Relaxed structures: Ni2AuSn4

In Ni2AuSn4, one Au atom in 4 was replaced by Li, Zn or Cd. All runs used one cell of 28 atoms, in which the atoms and the lattice relaxed.

Ni2AuSn4 (R-3m), relaxed in HSEsol:
{"group": "R-3m", "cell": {"a": 4.176, "c": 26.337}, "sites": [["Au", "3a", 0, 0, 0], ["Ni", "6c", 0, 0, 0.0997], ["Sn", "6c", 0, 0, 0.2003], ["Sn", "6c", 0, 0, 0.3891]]}

Ni2AuSn4 (R-3m), relaxed in HSE06:
{"group": "R-3m", "cell": {"a": 4.22, "c": 26.648}, "sites": [["Au", "3a", 0, 0, 0], ["Ni", "6c", 0, 0, 0.0997], ["Sn", "6c", 0, 0, 0.2002], ["Sn", "6c", 0, 0, 0.3891]]}

Li substituting for Au in Ni2AuSn4 (R-3m), 1 in 4, relaxed in r2SCAN:
{"group": "R-3m", "cell": {"a": 8.452, "c": 26.682}, "sites": [["Au", "9e", 0, 0.5, 0], ["Li", "3a", 0, 0, 0], ["Ni", "6c", 0, 0, 0.098], ["Ni", "18h", 0.001, 0.5005, 0.8999], ["Sn", "6c", 0, 0, 0.2008], ["Sn", "6c", 0, 0, 0.3898], ["Sn", "18h", 0.0003, 0.5002, 0.7992], ["Sn", "18h", 0.0008, 0.5004, 0.3902]]}

Li substituting for Au in Ni2AuSn4 (R-3m), 1 in 4, relaxed in PBEsol:
{"group": "R-3m", "cell": {"a": 8.404, "c": 26.561}, "sites": [["Au", "9e", 0, 0.5, 0], ["Li", "3a", 0, 0, 0], ["Ni", "6c", 0, 0, 0.0977], ["Ni", "18h", 0.0011, 0.5005, 0.9002], ["Sn", "6c", 0, 0, 0.201], ["Sn", "6c", 0, 0, 0.389], ["Sn", "18h", 0.0002, 0.5001, 0.6108], ["Sn", "18h", 0.0005, 0.5003, 0.7993]]}

Li substituting for Au in Ni2AuSn4 (R-3m), 1 in 4, relaxed in HSE06:
{"group": "R-3m", "cell": {"a": 8.415, "c": 26.725}, "sites": [["Au", "9e", 0, 0.5, 0], ["Li", "3a", 0, 0, 0], ["Ni", "6c", 0, 0, 0.0977], ["Ni", "18h", 0.001, 0.5005, 0.8997], ["Sn", "6c", 0, 0, 0.2008], ["Sn", "6c", 0, 0, 0.3902], ["Sn", "18h", 0.001, 0.5005, 0.7994], ["Sn", "18h", 0.0012, 0.5006, 0.39]]}

Zn substituting for Au in Ni2AuSn4 (R-3m), 1 in 4, relaxed in r2SCAN:
{"group": "R-3m", "cell": {"a": 8.496, "c": 26.395}, "sites": [["Au", "9e", 0, 0.5, 0], ["Ni", "6c", 0, 0, 0.0938], ["Ni", "18h", 0.0023, 0.5011, 0.8995], ["Sn", "6c", 0, 0, 0.1993], ["Sn", "6c", 0, 0, 0.3903], ["Sn", "18h", 0.0012, 0.5006, 0.7985], ["Sn", "18h", 0.0046, 0.5023, 0.3894], ["Zn", "3a", 0, 0, 0]]}

Zn substituting for Au in Ni2AuSn4 (R-3m), 1 in 4, relaxed in PBEsol:
{"group": "R-3m", "cell": {"a": 8.451, "c": 26.289}, "sites": [["Au", "9e", 0, 0.5, 0], ["Ni", "6c", 0, 0, 0.0938], ["Ni", "18h", 0.0022, 0.5011, 0.8997], ["Sn", "6c", 0, 0, 0.1994], ["Sn", "6c", 0, 0, 0.3896], ["Sn", "18h", 0.0014, 0.5007, 0.7986], ["Sn", "18h", 0.0041, 0.502, 0.3886], ["Zn", "3a", 0, 0, 0]]}

Zn substituting for Au in Ni2AuSn4 (R-3m), 1 in 4, relaxed in HSE06:
{"group": "R-3m", "cell": {"a": 8.468, "c": 26.426}, "sites": [["Au", "9e", 0, 0.5, 0], ["Ni", "6c", 0, 0, 0.0941], ["Ni", "18h", 0.0023, 0.5012, 0.8993], ["Sn", "6c", 0, 0, 0.199], ["Sn", "6c", 0, 0, 0.3904], ["Sn", "18h", 0.0013, 0.5006, 0.7986], ["Sn", "18h", 0.0058, 0.5029, 0.3897], ["Zn", "3a", 0, 0, 0]]}

Cd substituting for Au in Ni2AuSn4 (R-3m), 1 in 4, relaxed in r2SCAN:
{"group": "R-3m", "cell": {"a": 8.518, "c": 26.63}, "sites": [["Au", "9e", 0, 0.5, 0], ["Cd", "3a", 0, 0, 0], ["Ni", "6c", 0, 0, 0.0982], ["Ni", "18h", 0.0011, 0.5005, 0.8995], ["Sn", "6c", 0, 0, 0.1988], ["Sn", "6c", 0, 0, 0.3895], ["Sn", "18h", 0.0012, 0.5006, 0.2013], ["Sn", "18h", 0.0101, 0.505, 0.3918]]}

Cd substituting for Au in Ni2AuSn4 (R-3m), 1 in 4, relaxed in PBEsol:
{"group": "R-3m", "cell": {"a": 8.472, "c": 26.519}, "sites": [["Au", "9e", 0, 0.5, 0], ["Cd", "3a", 0, 0, 0], ["Ni", "6c", 0, 0, 0.098], ["Ni", "18h", 0.0011, 0.5005, 0.8998], ["Sn", "6c", 0, 0, 0.1988], ["Sn", "6c", 0, 0, 0.3888], ["Sn", "18h", 0.0011, 0.5006, 0.2013], ["Sn", "18h", 0.0098, 0.5049, 0.3909]]}

Cd substituting for Au in Ni2AuSn4 (R-3m), 1 in 4, relaxed in HSEsol:
{"group": "R-3m", "cell": {"a": 8.398, "c": 26.344}, "sites": [["Au", "9e", 0, 0.5, 0], ["Cd", "3a", 0, 0, 0], ["Ni", "6c", 0, 0, 0.0982], ["Ni", "18h", 0.001, 0.5005, 0.8994], ["Sn", "6c", 0, 0, 0.1987], ["Sn", "6c", 0, 0, 0.3895], ["Sn", "18h", 0.0011, 0.5005, 0.2013], ["Sn", "18h", 0.0104, 0.5052, 0.3917]]}

Cd substituting for Au in Ni2AuSn4 (R-3m), 1 in 4, relaxed in HSE06:
{"group": "R-3m", "cell": {"a": 8.487, "c": 26.658}, "sites": [["Au", "9e", 0, 0.5, 0], ["Cd", "3a", 0, 0, 0], ["Ni", "6c", 0, 0, 0.0983], ["Ni", "18h", 0.0012, 0.5006, 0.8993], ["Sn", "6c", 0, 0, 0.1985], ["Sn", "6c", 0, 0, 0.3897], ["Sn", "18h", 0.0012, 0.5006, 0.2013], ["Sn", "18h", 0.0109, 0.5055, 0.392]]}
